Relaxed structures from a DFT study of Gd on Ge's site in GeSe2 (I-42d)

They can include metastable forms and reference structures, such as a clean host or a free molecule. Learned potentials proposed many of the starting structures, and made any amorphous part.

A periodic cell (GdGe15Se32, net moment 1 μB), relaxed in HSE06:
48
Lattice="-11.5864 0 0 0 -11.5864 0 -5.7932 -5.7932 9.6418" pbc="T T T"
Gd -11.715 -11.577 0.519
Se -7.222 -7.286 1.101
Se -4.372 -4.402 1.079
Se -4.393 -10.139 1.211
Se -10.23 -4.337 1.225
Se -7.182 -1.447 1.208
Se -9.87 -9.746 1.287
Se -1.365 -7.187 1.264
Se -1.89 -2.041 1.393
Ge -5.745 -2.937 2.308
Ge -5.797 -8.652 2.389
Ge -11.379 -8.491 2.477
Ge -11.78 -3.183 2.575
Se -4.074 -13.226 3.48
Se -10.34 -13.13 3.514
Se -4.254 -7.268 3.518
Se -12.83 -10.051 3.558
Se -7.191 -4.277 3.588
Se -7.197 -9.987 3.725
Se -10.137 -7.048 3.86
Se -12.998 -4.649 3.948
Ge -8.689 -14.408 4.721
Ge -2.894 -8.766 4.735
Ge -8.638 -8.531 4.908
Ge -14.44 -3.108 4.966
Se -7.257 -12.92 5.835
Se -4.334 -10.282 5.825
Se -13.053 -13.107 6.035
Se -10.076 -10.049 6.031
Se -13.108 -7.343 6.026
Se -10.082 -4.239 5.958
Se -7.217 -7.134 6.157
Se -4.382 -4.411 6.168
Ge -14.506 -11.622 7.161
Ge -8.656 -11.533 7.168
Ge -14.56 -5.967 7.315
Ge -8.643 -5.599 7.274
Se -13.066 -16.029 8.363
Se -15.949 -13.036 8.372
Se -10.054 -13 8.379
Se -13.076 -10.193 8.377
Se -7.151 -10.154 8.353
Se -10.102 -7.122 8.382
Se -7.331 -15.745 8.485
Se -15.867 -7.364 8.595
Ge -11.605 -11.633 9.535
Ge -5.774 -11.607 9.606
Ge -11.59 -5.777 9.611

A periodic cell (GdGe15Se32, charge -1), relaxed in HSE06:
48
Lattice="-11.5864 0 0 0 -11.5864 0 -5.7932 -5.7932 9.6418" pbc="T T T"
Gd -11.583 -11.572 0.025
Ge -5.79 -11.58 0.037
Ge -5.792 -5.796 -0.001
Se -7.217 -7.264 1.185
Se -1.362 -7.253 1.233
Se -10.24 -4.366 1.224
Se -4.36 -4.326 1.172
Se -1.713 -1.73 1.231
Se -7.209 -1.456 1.238
Se -4.373 -10.151 1.275
Se -9.871 -9.846 1.267
Ge -5.786 -8.665 2.442
Ge -11.392 -8.588 2.435
Ge -11.8 -3.009 2.406
Ge -5.795 -2.923 2.423
Se -10.279 -13.094 3.452
Se -12.895 -10.084 3.52
Se -4.264 -7.259 3.57
Se -7.311 -4.324 3.562
Se -4.419 -13.14 3.758
Se -7.17 -10.028 3.778
Se -10.102 -7.13 3.777
Se -13.096 -4.453 3.76
Ge -14.391 -8.718 4.74
Ge -8.778 -2.854 4.704
Ge -8.661 -8.594 4.923
Ge -14.529 -2.992 4.914
Se -7.343 -12.957 5.851
Se -4.253 -10.197 5.884
Se -12.92 -7.277 5.88
Se -10.231 -4.273 5.88
Se -13.055 -13.108 6.049
Se -10.13 -10.064 6.065
Se -7.287 -7.109 6.146
Se -4.299 -4.482 6.158
Ge -14.465 -11.6 7.192
Ge -8.724 -11.592 7.187
Ge -14.375 -5.98 7.221
Ge -8.771 -5.58 7.212
Se -13.015 -16.016 8.404
Se -7.491 -15.663 8.378
Se -15.938 -13.01 8.373
Se -13.055 -10.178 8.446
Se -7.244 -10.194 8.375
Se -15.635 -7.474 8.422
Se -10.132 -7.124 8.402
Se -10.124 -13.015 8.453
Ge -5.802 -11.604 9.603

A periodic cell (GdGe15Se32, net moment 1 μB), relaxed in HSE06:
48
Lattice="-11.5864 0 0 0 -11.5864 0 -5.7932 -5.7932 9.6418" pbc="T T T"
Ge -0.029 -5.804 0.031
Ge -5.787 -11.571 0.066
Ge -5.758 -5.818 0.095
Se -10.015 -10.063 1.086
Se -1.623 -1.529 1.133
Se -4.364 -10.157 1.305
Se -7.216 -7.279 1.252
Se -1.374 -7.294 1.26
Se -10.257 -4.335 1.264
Se -4.376 -4.29 1.261
Se -7.241 -1.381 1.304
Ge -11.436 -8.762 2.345
Ge -11.78 -2.854 2.354
Ge -5.786 -8.696 2.488
Ge -5.845 -2.886 2.477
Se -10.232 -13.017 3.456
Se -12.98 -10.177 3.508
Se -10.057 -7.306 3.629
Se -4.282 -7.252 3.606
Se -7.325 -4.299 3.63
Se -13.12 -4.303 3.68
Se -4.454 -13.071 3.8
Se -7.122 -10.098 3.839
Ge -14.288 -8.636 4.693
Ge -8.845 -2.845 4.736
Ge -2.97 -14.506 4.922
Ge -8.643 -8.669 4.933
Se -12.734 -7.194 5.702
Se -10.343 -4.321 5.793
Se -7.387 -12.989 5.915
Se -13.113 -13.019 6.075
Se -10.136 -10.06 6.124
Se -7.343 -7.031 6.115
Se -4.256 -4.566 6.131
Se -4.177 -9.853 6.183
Ge -14.196 -5.992 7.089
Ge -8.741 -11.6 7.248
Ge -8.904 -5.568 7.184
Ge -14.454 -11.535 7.326
Se -15.323 -7.688 8.287
Se -7.671 -15.643 8.399
Se -15.942 -12.977 8.422
Se -7.264 -10.195 8.441
Se -10.211 -7.147 8.388
Se -13.063 -16.025 8.45
Se -10.105 -13.034 8.535
Se -12.976 -10.164 8.541
Gd -5.791 -5.871 9.125

A periodic cell (GdGe15Se32, charge +1), relaxed in DD-RSH-CAM:
48
Lattice="-11.5864 0 0 0 -11.5864 0 -5.7932 -5.7932 9.6418" pbc="T T T"
Ge -11.602 -5.799 0.035
Ge -5.76 -11.578 0.198
Ge -5.795 -5.801 0.221
Se -10.742 -10.787 0.906
Se -0.911 -0.78 0.872
Se -1.442 -7.313 1.185
Se -10.188 -4.265 1.159
Se -4.353 -10.151 1.432
Se -7.219 -7.282 1.397
Se -4.365 -4.344 1.41
Se -7.195 -1.419 1.401
Ge -11.499 -2.594 2.206
Ge -11.719 -8.968 2.256
Ge -5.797 -8.726 2.613
Ge -5.778 -2.861 2.592
Se -10.058 -7.624 3.273
Se -13.09 -3.96 3.3
Se -10.041 -12.906 3.528
Se -13.106 -10.252 3.634
Se -4.345 -7.299 3.813
Se -7.233 -4.279 3.789
Se -4.446 -12.948 3.856
Se -7.127 -10.225 3.889
Ge -8.842 -14.464 4.818
Ge -14.366 -14.264 4.818
Ge -8.806 -8.901 4.814
Ge -14.365 -8.708 4.9
Se -12.696 -7.243 5.715
Se -10.47 -4.345 5.682
Se -7.669 -7.039 5.915
Se -3.896 -4.529 5.944
Se -7.459 -13.025 6.074
Se -4.185 -10.182 6.115
Se -12.93 -13.063 6.216
Se -10.249 -10.107 6.204
Ge -13.98 -5.959 7.205
Ge -9.148 -5.589 7.189
Ge -14.391 -11.599 7.381
Ge -8.806 -11.587 7.362
Gd -5.789 -5.797 7.679
Se -7.851 -15.737 8.433
Se -15.276 -7.408 8.429
Se -12.87 -15.941 8.519
Se -15.914 -13.017 8.514
Se -7.262 -10.172 8.476
Se -10.224 -7.206 8.521
Se -10.154 -13.017 8.646
Se -13.013 -10.17 8.645

A periodic cell (GdGe15Se32, net moment 1 μB), relaxed in DD-RSH-CAM:
48
Lattice="-11.5864 0 0 0 -11.5864 0 -5.7932 -5.7932 9.6418" pbc="T T T"
Gd -11.714 -11.569 0.514
Se -7.223 -7.287 1.099
Se -4.376 -4.401 1.08
Se -4.397 -10.139 1.214
Se -10.231 -4.338 1.228
Se -7.182 -1.452 1.207
Se -9.87 -9.734 1.295
Se -1.362 -7.186 1.263
Se -1.892 -2.051 1.392
Ge -5.746 -2.939 2.308
Ge -5.795 -8.649 2.389
Ge -11.38 -8.483 2.484
Ge -11.781 -3.193 2.583
Se -4.06 -13.231 3.465
Se -10.349 -13.136 3.519
Se -4.248 -7.272 3.519
Se -12.826 -10.052 3.558
Se -7.199 -4.272 3.588
Se -7.196 -9.98 3.724
Se -10.139 -7.047 3.871
Se -12.997 -4.652 3.958
Ge -8.695 -14.407 4.725
Ge -2.886 -8.767 4.736
Ge -8.634 -8.529 4.912
Ge -14.443 -3.112 4.968
Se -7.26 -12.916 5.831
Se -4.329 -10.281 5.823
Se -13.055 -13.11 6.029
Se -10.077 -10.045 6.027
Se -13.105 -7.347 6.03
Se -10.087 -4.235 5.963
Se -7.215 -7.13 6.16
Se -4.387 -4.419 6.165
Ge -14.502 -11.621 7.155
Ge -8.659 -11.53 7.164
Ge -14.556 -5.968 7.31
Ge -8.646 -5.599 7.271
Se -13.064 -16.037 8.364
Se -15.946 -13.028 8.369
Se -10.053 -12.999 8.376
Se -13.072 -10.199 8.375
Se -7.155 -10.156 8.355
Se -10.102 -7.119 8.381
Se -7.337 -15.737 8.477
Se -15.866 -7.362 8.586
Ge -11.603 -11.637 9.535
Ge -5.774 -11.605 9.607
Ge -11.589 -5.78 9.614

A periodic cell (GdGe15Se32, charge -1), relaxed in DD-RSH-CAM:
48
Lattice="-11.5864 0 0 0 -11.5864 0 -5.7932 -5.7932 9.6418" pbc="T T T"
Gd -11.584 -11.57 0.024
Ge -5.79 -11.581 0.026
Se -7.207 -7.262 1.186
Se -1.353 -7.257 1.229
Se -10.246 -4.364 1.228
Se -4.368 -4.328 1.174
Se -1.717 -1.735 1.229
Se -7.197 -1.456 1.237
Se -4.385 -10.154 1.271
Se -9.868 -9.838 1.269
Ge -5.788 -8.666 2.444
Ge -11.386 -8.585 2.438
Ge -11.808 -3.011 2.407
Ge -5.791 -2.921 2.428
Se -10.279 -13.108 3.449
Se -12.892 -10.071 3.524
Se -4.265 -7.258 3.563
Se -7.31 -4.325 3.555
Se -4.421 -13.134 3.761
Se -7.169 -10.027 3.78
Se -10.099 -7.132 3.784
Se -13.097 -4.455 3.765
Ge -14.397 -8.714 4.738
Ge -8.771 -2.856 4.699
Ge -8.663 -8.601 4.924
Ge -14.529 -2.988 4.907
Se -7.35 -12.956 5.852
Se -4.245 -10.2 5.88
Se -12.92 -7.28 5.873
Se -10.227 -4.269 5.872
Se -13.069 -13.108 6.056
Se -10.129 -10.064 6.074
Se -7.304 -7.107 6.147
Se -4.279 -4.482 6.162
Ge -14.47 -11.598 7.2
Ge -8.723 -11.591 7.191
Ge -14.371 -5.99 7.222
Ge -8.775 -5.572 7.214
Se -13.02 -16.017 8.4
Se -7.499 -15.657 8.378
Se -15.938 -13.012 8.379
Se -13.053 -10.18 8.444
Se -7.245 -10.197 8.38
Se -15.629 -7.478 8.426
Se -10.127 -7.125 8.399
Se -10.124 -13.015 8.45
Ge -11.584 -11.589 9.636
Ge -5.799 -11.602 9.604

A periodic cell (GdGe15Se32, net moment 1 μB), relaxed in DD-RSH-CAM:
48
Lattice="-11.5864 0 0 0 -11.5864 0 -5.7932 -5.7932 9.6418" pbc="T T T"
Ge -0.032 -5.804 0.026
Ge -5.79 -11.57 0.065
Ge -5.755 -5.819 0.093
Se -10.022 -10.067 1.086
Se -1.619 -1.531 1.136
Se -4.371 -10.158 1.305
Se -7.207 -7.279 1.252
Se -1.365 -7.294 1.26
Se -10.266 -4.339 1.263
Se -4.38 -4.291 1.26
Se -7.232 -1.382 1.305
Ge -11.432 -8.763 2.345
Ge -11.782 -2.858 2.356
Ge -5.784 -8.697 2.49
Ge -5.847 -2.89 2.478
Se -10.239 -13.022 3.459
Se -12.978 -10.173 3.505
Se -10.052 -7.31 3.624
Se -4.277 -7.254 3.601
Se -7.33 -4.292 3.632
Se -13.123 -4.298 3.685
Se -4.46 -13.078 3.8
Se -7.119 -10.095 3.84
Ge -8.848 -14.429 4.737
Ge -14.285 -8.635 4.687
Ge -2.976 -14.508 4.922
Ge -8.639 -8.667 4.931
Se -12.74 -7.187 5.694
Se -10.334 -4.321 5.801
Se -7.395 -12.986 5.913
Se -13.125 -13.013 6.066
Se -10.128 -10.058 6.12
Se -7.346 -7.031 6.114
Se -4.253 -4.566 6.132
Se -4.168 -9.844 6.185
Ge -14.196 -5.992 7.086
Ge -8.744 -11.599 7.248
Ge -8.901 -5.571 7.19
Ge -14.453 -11.532 7.328
Se -15.329 -7.679 8.287
Se -7.66 -15.658 8.404
Se -15.942 -12.969 8.419
Se -7.267 -10.197 8.438
Se -10.212 -7.144 8.391
Se -13.068 -16.029 8.45
Se -10.101 -13.031 8.538
Se -12.978 -10.167 8.548
Gd -5.789 -5.882 9.131
